Relaxed structures: TaPtS4

In TaPtS4, every Ta atom was replaced by V or W. Each began in the structure of TaPtS4, and the atoms and the lattice relaxed within its symmetry.

VPtS4 (P2/m), spin-polarized, unstable to distortion according to a learned potential, relaxed in LDA (SIESTA):
{"group": "P2/m", "cell": {"a": 4.996, "b": 3.379, "c": 5.945, "beta": 90.11}, "sites": [["Pt", "1f", 0, 0.5, 0.5], ["S", "2m", 0.2631, 0, 0.6735], ["S", "2n", 0.2686, 0.5, 0.165], ["V", "1a", 0, 0, 0]]}

WPtS4 (P2/m), unstable to distortion according to a learned potential, relaxed in PBE+D3(BJ) (our DFT code):
{"group": "P2/m", "cell": {"a": 5.198, "b": 3.392, "c": 6.224, "beta": 91.69}, "sites": [["Pt", "1f", 0, 0.5, 0.5], ["S", "2m", 0.2487, 0, 0.3284], ["S", "2n", 0.2599, 0.5, 0.8315], ["W", "1a", 0, 0, 0]]}

WPtS4 (P2/m), unstable to distortion according to a learned potential, relaxed in LDA (SIESTA):
{"group": "P2/m", "cell": {"a": 5.037, "b": 3.362, "c": 6.209, "beta": 91.6}, "sites": [["Pt", "1f", 0, 0.5, 0.5], ["S", "2m", 0.2555, 0, 0.3271], ["S", "2n", 0.2665, 0.5, 0.831], ["W", "1a", 0, 0, 0]]}

VPtS4 (P2/m), held on the lattice of TaPtS4, spin-polarized, relaxed in PBE+D3(BJ) (our DFT code):
{"group": "P2/m", "cell": {"a": 5.489, "b": 3.498, "c": 5.978, "beta": 90.46}, "sites": [["Pt", "1f", 0, 0.5, 0.5], ["S", "2m", 0.2373, 0, 0.669], ["S", "2n", 0.2436, 0.5, 0.1652], ["V", "1a", 0, 0, 0]]}

VPtS4 (P2/m), held on the lattice of TaPtS4, spin-polarized, relaxed in LDA (SIESTA):
{"group": "P2/m", "cell": {"a": 5.372, "b": 3.467, "c": 5.925, "beta": 90.63}, "sites": [["Pt", "1f", 0, 0.5, 0.5], ["S", "2m", 0.243, 0, 0.671], ["S", "2n", 0.2495, 0.5, 0.1653], ["V", "1a", 0, 0, 0]]}
